Relaxed structures: Fe7Co

Films of Fe7Co with (100) faces were cut to different thicknesses. Each has the bulk's composition, and bare surfaces. Indices refer to the conventional cell of the ordered crystal (I4/mmm). On the cubic axes of the simpler crystal in which Fe and Co aren't told apart, (100) is of the type {110}. The in-plane lattice was held at the bulk's, and all atoms relaxed.

The (100) surface of Fe7Co (I4/mmm), 4.0 Å film, spin-polarized, relaxed in r2SCAN:
16
Lattice="11.4183 0 0 0 4.0287 0 0 0 14.9765" pbc="T T F"
Fe 5.709 2.014 6.348
Fe 4.248 0 6.47
Fe 7.171 0 6.47
Fe 2.847 2.014 6.494
Fe 8.571 2.014 6.494
Fe 1.353 0 6.578
Fe 10.066 0 6.578
Co 0 2.014 6.703
Co 5.709 0 8.274
Fe 4.357 2.014 8.398
Fe 7.062 2.014 8.398
Fe 2.862 0 8.483
Fe 8.556 0 8.483
Fe 1.462 2.014 8.507
Fe 9.957 2.014 8.507
Fe 0 0 8.628

The (100) surface of Fe7Co (I4/mmm), 4.0 Å film, spin-polarized, relaxed in PBEsol:
16
Lattice="11.1982 0 0 0 3.953 0 0 0 14.9765" pbc="T T F"
Fe 5.599 1.976 6.42
Fe 4.157 0 6.472
Fe 7.041 0 6.472
Fe 2.772 1.976 6.529
Fe 8.427 1.976 6.529
Fe 1.346 0 6.57
Fe 9.852 0 6.57
Co 0 1.976 6.685
Co 5.599 0 8.292
Fe 2.828 0 8.447
Fe 8.371 0 8.447
Fe 4.253 1.976 8.407
Fe 6.945 1.976 8.407
Fe 1.442 1.976 8.505
Fe 9.756 1.976 8.505
Fe 0 0 8.556

The (100) surface of Fe7Co (I4/mmm), 5.9 Å film, spin-polarized, relaxed in r2SCAN:
24
Lattice="11.4183 0 0 0 4.0287 0 0 0 16.953" pbc="T T F"
Fe 2.886 2.014 6.438
Fe 5.709 2.014 6.425
Fe 8.532 2.014 6.438
Fe 1.374 0 6.459
Fe 4.281 0 6.5
Fe 7.138 0 6.5
Fe 10.045 0 6.459
Co 0 2.014 6.574
Fe 0 0 8.476
Fe 2.834 0 8.476
Co 5.709 0 8.476
Fe 8.585 0 8.476
Fe 1.433 2.014 8.476
Fe 4.303 2.014 8.476
Fe 7.115 2.014 8.476
Fe 9.985 2.014 8.476
Co 0 2.014 10.379
Fe 1.374 0 10.494
Fe 4.281 0 10.453
Fe 7.138 0 10.453
Fe 10.045 0 10.494
Fe 2.886 2.014 10.515
Fe 5.709 2.014 10.528
Fe 8.532 2.014 10.515

The (100) surface of Fe7Co (I4/mmm), 5.9 Å film, spin-polarized, relaxed in PBEsol:
24
Lattice="11.1982 0 0 0 3.953 0 0 0 16.953" pbc="T T F"
Fe 1.376 0 6.491
Fe 4.208 0 6.506
Fe 6.99 0 6.506
Fe 9.822 0 6.491
Fe 2.815 1.976 6.483
Fe 5.599 1.976 6.483
Fe 8.383 1.976 6.483
Co 0 1.976 6.581
Fe 0 0 8.476
Fe 2.794 0 8.476
Co 5.599 0 8.476
Fe 8.405 0 8.476
Fe 1.415 1.976 8.476
Fe 4.204 1.976 8.476
Fe 6.994 1.976 8.476
Fe 9.784 1.976 8.476
Fe 4.208 0 10.446
Fe 6.99 0 10.446
Co 0 1.976 10.372
Fe 1.376 0 10.462
Fe 9.822 0 10.462
Fe 2.815 1.976 10.47
Fe 5.599 1.976 10.47
Fe 8.383 1.976 10.47

The (100) surface of Fe7Co (I4/mmm), 7.9 Å film, spin-polarized, relaxed in r2SCAN:
32
Lattice="11.4183 0 0 0 4.0287 0 0 0 18.9294" pbc="T T F"
Fe 2.867 2.014 6.449
Fe 5.709 2.014 6.365
Fe 8.552 2.014 6.449
Fe 1.366 0 6.462
Fe 4.279 0 6.482
Fe 7.139 0 6.482
Fe 10.052 0 6.462
Co 0 2.014 6.586
Co 5.709 0 8.43
Fe 4.3 2.014 8.425
Fe 7.119 2.014 8.425
Fe 0 0 8.487
Fe 2.824 0 8.451
Fe 8.594 0 8.451
Fe 1.42 2.014 8.48
Fe 9.998 2.014 8.48
Fe 4.289 0 10.45
Fe 7.129 0 10.45
Fe 5.709 2.014 10.442
Fe 1.409 0 10.505
Fe 10.009 0 10.505
Co 0 2.014 10.499
Fe 2.885 2.014 10.478
Fe 8.533 2.014 10.478
Co 5.709 0 12.343
Fe 1.43 2.014 12.447
Fe 9.988 2.014 12.447
Fe 2.843 0 12.481
Fe 8.576 0 12.481
Fe 4.343 2.014 12.467
Fe 7.075 2.014 12.467
Fe 0 0 12.565

The (100) surface of Fe7Co (I4/mmm), 7.9 Å film, spin-polarized, relaxed in PBEsol:
32
Lattice="11.1982 0 0 0 3.953 0 0 0 18.9294" pbc="T T F"
Fe 1.369 0 6.5
Fe 4.198 0 6.511
Fe 7 0 6.511
Fe 9.829 0 6.5
Fe 2.798 1.976 6.496
Fe 5.599 1.976 6.489
Fe 8.4 1.976 6.496
Co 0 1.976 6.588
Fe 0 0 8.483
Fe 2.79 0 8.46
Co 5.599 0 8.456
Fe 8.408 0 8.46
Fe 1.403 1.976 8.475
Fe 4.201 1.976 8.459
Fe 6.997 1.976 8.459
Fe 9.796 1.976 8.475
Fe 5.599 1.976 10.447
Fe 1.398 0 10.47
Fe 4.197 0 10.455
Fe 7.002 0 10.455
Fe 9.8 0 10.47
Co 0 1.976 10.473
Fe 2.809 1.976 10.469
Fe 8.389 1.976 10.469
Co 5.599 0 12.341
Fe 0 0 12.44
Fe 2.801 0 12.434
Fe 8.397 0 12.434
Fe 1.401 1.976 12.419
Fe 4.23 1.976 12.429
Fe 6.968 1.976 12.429
Fe 9.797 1.976 12.419

The (100) surface of Fe7Co (I4/mmm), 9.9 Å film, spin-polarized, relaxed in r2SCAN:
40
Lattice="11.4183 0 0 0 4.0287 0 0 0 20.9059" pbc="T T F"
Fe 1.374 0 6.438
Fe 10.045 0 6.438
Fe 2.877 2.014 6.439
Fe 5.709 2.014 6.365
Fe 8.541 2.014 6.439
Fe 4.286 0 6.471
Fe 7.132 0 6.471
Co 0 2.014 6.556
Fe 0 0 8.446
Fe 2.836 0 8.442
Co 5.709 0 8.436
Fe 8.582 0 8.442
Fe 4.307 2.014 8.426
Fe 7.111 2.014 8.426
Fe 1.423 2.014 8.455
Fe 9.995 2.014 8.455
Fe 1.412 0 10.453
Fe 4.303 0 10.453
Fe 7.116 0 10.453
Fe 10.007 0 10.453
Co 0 2.014 10.453
Fe 2.89 2.014 10.453
Fe 5.709 2.014 10.453
Fe 8.529 2.014 10.453
Fe 0 0 12.459
Fe 2.836 0 12.464
Co 5.709 0 12.469
Fe 8.582 0 12.464
Fe 1.423 2.014 12.451
Fe 4.307 2.014 12.48
Fe 7.111 2.014 12.48
Fe 9.995 2.014 12.451
Co 0 2.014 14.349
Fe 4.286 0 14.435
Fe 7.132 0 14.435
Fe 1.374 0 14.468
Fe 10.045 0 14.468
Fe 2.877 2.014 14.467
Fe 5.709 2.014 14.541
Fe 8.541 2.014 14.467

The (100) surface of Fe7Co (I4/mmm), 9.9 Å film, spin-polarized, relaxed in PBEsol:
40
Lattice="11.1982 0 0 0 3.953 0 0 0 20.9059" pbc="T T F"
Fe 1.373 0 6.496
Fe 4.201 0 6.511
Fe 6.997 0 6.511
Fe 9.826 0 6.496
Fe 2.806 1.976 6.488
Fe 5.599 1.976 6.487
Fe 8.392 1.976 6.488
Co 0 1.976 6.582
Fe 0 0 8.48
Fe 2.794 0 8.461
Co 5.599 0 8.463
Fe 8.404 0 8.461
Fe 1.405 1.976 8.473
Fe 4.204 1.976 8.467
Fe 6.994 1.976 8.467
Fe 9.793 1.976 8.473
Fe 1.401 0 10.453
Fe 4.207 0 10.453
Fe 6.991 0 10.453
Fe 9.797 0 10.453
Co 0 1.976 10.453
Fe 2.813 1.976 10.453
Fe 5.599 1.976 10.453
Fe 8.385 1.976 10.453
Fe 0 0 12.426
Fe 2.794 0 12.445
Co 5.599 0 12.443
Fe 8.404 0 12.445
Fe 1.405 1.976 12.433
Fe 4.204 1.976 12.439
Fe 6.994 1.976 12.439
Fe 9.793 1.976 12.433
Co 0 1.976 14.324
Fe 1.373 0 14.41
Fe 4.201 0 14.395
Fe 6.997 0 14.395
Fe 9.826 0 14.41
Fe 2.806 1.976 14.418
Fe 5.599 1.976 14.419
Fe 8.392 1.976 14.418
